Crystal record: C2H16Ga9N (P21)

C2H16Ga9N was modelled from C2H16B9N (P21) by replacing B by Ga.

How was it computed?
rVV10: plane-wave DFT (our DFT code), gave the structure
HSE06+D3(BJ): hybrid DFT (VASP), at the rVV10 geometry

Computing times, on virtual CPUs of a shared AMD EPYC server
Method | k-points | One run
rVV10 (our DFT code) | 3×2×2 | 85 s on 2 CPUs
r2SCAN-L (VASP) | 3×2×2 | not given
r2SCAN+D3(BJ) (our DFT code) | 3×2×2 | 60 s on 2 CPUs
HSE06+D3(BJ) (VASP) | 2×1×1 | not given
DD-PBE0 (our DFT code) | 2×1×1 | 46 s on 2 CPUs
One run is the wall time to compute the 56-atom cell from scratch, at fixed geometry with those k-points, plus any analysis of its bands, orbitals and charges, which differs between methods. One run of DD-PBE0 (our DFT code) leaves out the run for its permittivity.

An atom moved by 1.3 Å as the cell relaxed, so its bonds may not be those that it was built with. The formation energy's elemental references include diamond-cubic C.

Where are the atoms?
The crystal is monoclinic (P21). Its primitive cell in POSCAR format:
C2H16Ga9N
1.0
6.4592 0 -0.3901
0 11.264 0
-0.7641 0 10.9123
H Ga C N
32 18 4 2
Direct
0.6821 0.69 0.5652
0.3179 0.19 0.4348
0.6148 0.508 0.9202
0.3852 0.008 0.0798
0.5366 0.8717 0.9233
0.4634 0.3717 0.0767
0.9447 0.6729 0.397
0.0553 0.1729 0.603
0.3177 0.3614 0.5687
0.6823 0.8614 0.4313
0.9293 0.371 0.8305
0.0707 0.871 0.1695
0.0362 0.6779 0.04
0.9638 0.1779 0.96
0.7909 0.8297 0.7554
0.2091 0.3297 0.2446
0.0253 0.0229 0.835
0.9747 0.5229 0.165
0.3823 0.9906 0.5648
0.6177 0.4906 0.4352
0.0139 0.4942 0.6325
0.9861 0.9942 0.3675
0.9274 0.6118 0.8117
0.0726 0.1118 0.1883
0.0228 0.9094 0.6164
0.9772 0.4094 0.3836
0.5862 0.765 0.1008
0.4138 0.265 0.8992
0.7734 0.6946 0.2138
0.2266 0.1946 0.7862
0.6038 0.6064 0.1083
0.3962 0.1064 0.8917
0.5168 0.675 0.6558
0.4832 0.175 0.3442
0.4194 0.5538 0.8348
0.5806 0.0538 0.1652
0.3871 0.8077 0.8196
0.6129 0.3077 0.1804
0.1723 0.6894 0.463
0.8277 0.1894 0.537
0.2669 0.4958 0.5837
0.7331 0.9958 0.4163
0.0554 0.4788 0.7908
0.9446 0.9788 0.2092
0.1232 0.6866 0.9135
0.8768 0.1866 0.0865
0.006 0.8961 0.7767
0.994 0.3961 0.2233
0.2679 0.8717 0.5868
0.7321 0.3717 0.4132
0.6153 0.6885 0.1632
0.3847 0.1885 0.8368
0.4661 0.6867 0.2502
0.5339 0.1867 0.7498
0.3475 0.685 0.3209
0.6525 0.185 0.6791

What does the calculation predict?
Method | Band gap (eV) | Formation energy (eV/atom) | Volume per atom (Å³) | Bulk modulus (GPa)
rVV10 | 1.83 | 0.146 | 14.12 | 10
HSE06+D3(BJ) | 2.43 | n/a | n/a | n/a

In rVV10 the gap is nearly direct; the valence edge is mainly Ga p. r2SCAN+D3(BJ) in the program VASP has no result, as its relaxation didn't settle in 14 steps.

What is known of its stability?
At 0 K, rVV10 finds no imaginary vibration at the zone centre, though r2SCAN+D3(BJ) in our DFT code finds a vibration that is very soft or unstable. In rVV10 it is unstable against its elements.